Computed properties of RuMoN2 (P-6m2)

This crystal was modelled from TiMoN2 (P-6m2; itself made from NbN by substitution) by replacing Ti by Ru.

We optimised the atoms and lattice with plane-wave PBE in VASP, keeping the symmetry. For comparison we relaxed it with the machine-learned potential PET-OMat-S.

Computing times, on virtual CPUs of a shared server
Method | k-points | One run
PBE (VASP) | 14×14×6 | 34 s on 1 CPU
TPSS (VASP) | 14×14×6 | 3.7 min on 1 CPU
PET-OMat-S | n/a | under 1 s on 1 CPU
One run is the wall time to compute the 4-atom cell from scratch, at fixed geometry with those k-points, plus any analysis of its bands, orbitals and charges, which differs between methods.

A machine-learned potential finds that this structure, once disturbed, distorts and gains at least 246 meV per atom. The density of states is a broadened average over interpolated bands, and can be 20% or more from the value at the Fermi level itself. The Fermi velocity is from interpolated bands, which at times puts it 10 to 20% too low.

data_RuMoN2
_symmetry_space_group_name_H-M 'P-6m2'
_symmetry_Int_Tables_number 187
_cell_length_a 2.874
_cell_length_b 2.874
_cell_length_c 5.734
_cell_angle_alpha 90
_cell_angle_beta 90
_cell_angle_gamma 120
loop_
_atom_site_label
_atom_site_fract_x
_atom_site_fract_y
_atom_site_fract_z
N1 0.3333 0.6667 0.2773
Ru1 0.6667 0.3333 0
Mo1 0.6667 0.3333 0.5

Method | Formation energy (eV/atom) | Volume per atom (Å³) | Density of states at E_F (states/eV per atom) | Mean Fermi velocity (10⁵ m/s)
PBE | 0.207 | 10.25 | 0.84 | 3.2
PET-OMat-S | 0.136 | 10.36 | n/a | n/a

It has no band gap in PBE, and the states at the Fermi level are mainly Ru d.

At 0 K, PET-OMat-S finds it unstable, with imaginary vibration at the zone centre (down to 207i cm⁻¹). In PBE it is unstable against its elements.